Relaxed structures: CdS

A uniaxial stress strained CdS along [11-20]. Positive strain is tensile. The atoms and the rest of the lattice relaxed, so that the only stress is the imposed one.

CdS (P63mc), -0.8% uniaxial strain along [11-20], relaxed in PBEsol (VASP):
{"group": "Cmc2_1", "cell": {"a": 4.097, "b": 7.181, "c": 6.734}, "sites": [["Cd", "4a", 0, 0.3334, 0.4993], ["S", "4a", 0, 0.3351, 0.1237]]}

CdS (P63mc), -0.8% uniaxial strain along [11-20], relaxed in WC (SIESTA):
{"group": "Cmc2_1", "cell": {"a": 4.084, "b": 7.161, "c": 6.692}, "sites": [["Cd", "4a", 0, 0.3332, 0.4998], ["S", "4a", 0, 0.3354, 0.1232]]}

CdS (P63mc), -1.6% uniaxial strain along [11-20], relaxed in PBEsol (VASP):
{"group": "Cmc2_1", "cell": {"a": 4.064, "b": 7.207, "c": 6.747}, "sites": [["Cd", "4a", 0, 0.3334, 0.4988], ["S", "4a", 0, 0.3368, 0.1242]]}

CdS (P63mc), -1.6% uniaxial strain along [11-20], relaxed in WC (SIESTA):
{"group": "Cmc2_1", "cell": {"a": 4.051, "b": 7.19, "c": 6.704}, "sites": [["Cd", "4a", 0, 0.3329, 0.4993], ["S", "4a", 0, 0.3375, 0.1237]]}

CdS (P63mc), -2.4% uniaxial strain along [11-20], relaxed in PBEsol (VASP):
{"group": "Cmc2_1", "cell": {"a": 4.031, "b": 7.234, "c": 6.759}, "sites": [["Cd", "4a", 0, 0.3334, 0.4983], ["S", "4a", 0, 0.3386, 0.1247]]}

CdS (P63mc), -2.4% uniaxial strain along [11-20], relaxed in LDA (Quantum ESPRESSO):
{"group": "Cmc2_1", "cell": {"a": 3.983, "b": 7.15, "c": 6.689}, "sites": [["Cd", "4a", 0, 0.3333, 0.4981], ["S", "4a", 0, 0.3388, 0.1249]]}

CdS (P63mc), -2.4% uniaxial strain along [11-20], relaxed in WC (SIESTA):
{"group": "Cmc2_1", "cell": {"a": 4.018, "b": 7.218, "c": 6.718}, "sites": [["Cd", "4a", 0, 0.3323, 0.4988], ["S", "4a", 0, 0.3398, 0.1242]]}

CdS (P63mc), -2.4% uniaxial strain along [11-20], other dimensions held, relaxed in PBEsol (VASP):
{"group": "Cmc2_1", "cell": {"a": 4.031, "b": 7.153, "c": 6.721}, "sites": [["Cd", "4a", 0, 0.3332, 0.4982], ["S", "4a", 0, 0.3372, 0.1248]]}

CdS (P63mc), -2.4% uniaxial strain along [11-20], other dimensions held, relaxed in WC (SIESTA):
{"group": "Cmc2_1", "cell": {"a": 4.018, "b": 7.131, "c": 6.68}, "sites": [["Cd", "4a", 0, 0.3321, 0.4987], ["S", "4a", 0, 0.3383, 0.1243]]}
